Relaxed structures: TmMnO3

Films of TmMnO3 with (001) faces were cut to different thicknesses. Each has the bulk's composition, and bare surfaces. The in-plane lattice was held at the bulk's, and all atoms relaxed.

TmMnO3 (Pnma), spin-polarized, relaxed in PBEsol:
{"group": "Pnma", "cell": {"a": 5.448, "b": 7.418, "c": 5.201}, "sites": [["Mn", "4a", 0, 0, 0], ["O", "4c", 0.0254, 0.75, 0.0928], ["O", "8d", 0.2017, 0.5477, 0.6988], ["Tm", "4c", 0.0648, 0.25, 0.4841]]}

The (001) surface of TmMnO3 (Pnma), 5.2 Å film, spin-polarized, relaxed in PBEsol:
20
Lattice="5.4475 0 0 0 7.4207 0 0 0 17.6664" pbc="T T F"
O 1.708 0.176 6.696
O 1.708 3.535 6.696
O 0.122 5.566 7.174
Mn 0.121 3.729 7.539
Mn 0.121 7.402 7.539
Tm 2.819 1.855 7.595
Tm 2.365 5.566 7.601
O 5.17 1.855 7.793
O 3.828 3.991 8.383
O 3.828 7.14 8.383
O 1.104 3.991 9.284
O 1.104 7.14 9.284
O 2.447 1.855 9.873
Tm 0.095 1.855 10.071
Mn 2.845 3.729 10.127
Tm 5.088 5.566 10.065
Mn 2.845 7.402 10.127
O 2.846 5.566 10.492
O 4.432 0.176 10.97
O 4.432 3.535 10.97
